Relaxed structures: MgSiO3

The amount of Pt in MgSiO3 was varied, by putting it in place of one Si atom in cells of 30 and 20 atoms. In each cell the atoms and the lattice relaxed.

Pt substituting for Si in MgSiO3 (Cmcm), 16.7% Pt, relaxed in HSE06 (VASP):
{"group": "C2/m", "cell": {"a": 9.158, "b": 8.224, "c": 6.74, "beta": 90.06}, "sites": [["Mg", "4i", 0.2339, 0.5, 0.7318], ["Mg", "8j", 0.2421, 0.17, 0.7493], ["O", "4i", 0.0874, 0, 0.7332], ["O", "4i", 0.1249, 0.5, 0.0513], ["O", "4i", 0.1253, 0.5, 0.4434], ["O", "8j", 0.0726, 0.3343, 0.7442], ["O", "8j", 0.1237, 0.166, 0.4377], ["O", "8j", 0.1304, 0.1882, 0.0523], ["Pt", "2a", 0, 0, 0], ["Si", "2c", 0, 0, 0.5], ["Si", "4g", 0, 0.3401, 0], ["Si", "4h", 0, 0.3333, 0.5]]}

Pt substituting for Si in MgSiO3 (Cmcm), 16.7% Pt, relaxed in PBEsol (VASP):
{"group": "C2/m", "cell": {"a": 9.175, "b": 8.265, "c": 6.757, "beta": 90.15}, "sites": [["Mg", "4i", 0.2354, 0.5, 0.7389], ["Mg", "8j", 0.2422, 0.1698, 0.7466], ["O", "4i", 0.0878, 0, 0.7332], ["O", "4i", 0.1263, 0.5, 0.0514], ["O", "4i", 0.1264, 0.5, 0.4439], ["O", "8j", 0.0726, 0.3344, 0.7449], ["O", "8j", 0.1248, 0.1662, 0.4381], ["O", "8j", 0.1319, 0.1878, 0.0518], ["Pt", "2a", 0, 0, 0], ["Si", "2c", 0, 0, 0.5], ["Si", "4g", 0, 0.3399, 0], ["Si", "4h", 0, 0.3338, 0.5]]}

Pt substituting for Si in MgSiO3 (Cmcm), 16.7% Pt, relaxed in r2SCAN (VASP):
{"group": "C2/m", "cell": {"a": 9.158, "b": 8.248, "c": 6.75, "beta": 90.12}, "sites": [["Mg", "4i", 0.2348, 0.5, 0.7341], ["Mg", "8j", 0.2424, 0.17, 0.7481], ["O", "4i", 0.0884, 0, 0.7322], ["O", "4i", 0.1255, 0.5, 0.0516], ["O", "4i", 0.1258, 0.5, 0.4434], ["O", "8j", 0.0731, 0.3344, 0.7443], ["O", "8j", 0.1242, 0.1661, 0.4374], ["O", "8j", 0.1314, 0.1891, 0.0525], ["Pt", "2a", 0, 0, 0], ["Si", "2c", 0, 0, 0.5], ["Si", "4g", 0, 0.3402, 0], ["Si", "4h", 0, 0.3336, 0.5]]}

Pt substituting for Si in MgSiO3 (Cmcm), 25% Pt, relaxed in HSE06 (VASP):
{"group": "P-1", "cell": {"a": 4.783, "b": 5.553, "c": 7.283, "alpha": 68.18, "beta": 84.42, "gamma": 73.61}, "sites": [["Mg", "2i", 0.477, 0.2733, 0.736], ["Mg", "2i", 0.4805, 0.7571, 0.7484], ["O", "2i", 0.1437, 0.596, 0.7446], ["O", "2i", 0.1724, 0.0933, 0.7318], ["O", "2i", 0.2471, 0.9623, 0.4391], ["O", "2i", 0.2476, 0.4726, 0.4406], ["O", "2i", 0.2594, 0.6325, 0.0551], ["O", "2i", 0.2661, 0.1889, 0.048], ["Pt", "1a", 0, 0, 0], ["Si", "1c", 0, 0.5, 0], ["Si", "2i", 0.0006, 0.2503, 0.4952]]}

Pt substituting for Si in MgSiO3 (Cmcm), 25% Pt, relaxed in PBEsol (VASP):
{"group": "P-1", "cell": {"a": 4.793, "b": 5.579, "c": 7.305, "alpha": 68.12, "beta": 84.33, "gamma": 73.5}, "sites": [["Mg", "2i", 0.4799, 0.2693, 0.7414], ["Mg", "2i", 0.481, 0.7582, 0.7446], ["O", "2i", 0.144, 0.5955, 0.7449], ["O", "2i", 0.1739, 0.0933, 0.7316], ["O", "2i", 0.2493, 0.9618, 0.4391], ["O", "2i", 0.2496, 0.4721, 0.4401], ["O", "2i", 0.2624, 0.6322, 0.054], ["O", "2i", 0.2694, 0.1879, 0.0472], ["Pt", "1a", 0, 0, 0], ["Si", "1c", 0, 0.5, 0], ["Si", "2i", 0.0004, 0.7487, 0.5046]]}

Pt substituting for Si in MgSiO3 (Cmcm), 25% Pt, relaxed in r2SCAN (VASP):
{"group": "P-1", "cell": {"a": 4.783, "b": 5.572, "c": 7.293, "alpha": 68.23, "beta": 84.47, "gamma": 73.58}, "sites": [["Mg", "2i", 0.479, 0.2723, 0.7389], ["Mg", "2i", 0.4813, 0.7586, 0.7456], ["O", "2i", 0.1446, 0.5963, 0.7446], ["O", "2i", 0.175, 0.0938, 0.7306], ["O", "2i", 0.2481, 0.9617, 0.4387], ["O", "2i", 0.2486, 0.4725, 0.4402], ["O", "2i", 0.2613, 0.6306, 0.0557], ["O", "2i", 0.2688, 0.1899, 0.0477], ["Pt", "1a", 0, 0, 0], ["Si", "1c", 0, 0.5, 0], ["Si", "2i", 0.0003, 0.7489, 0.5048]]}
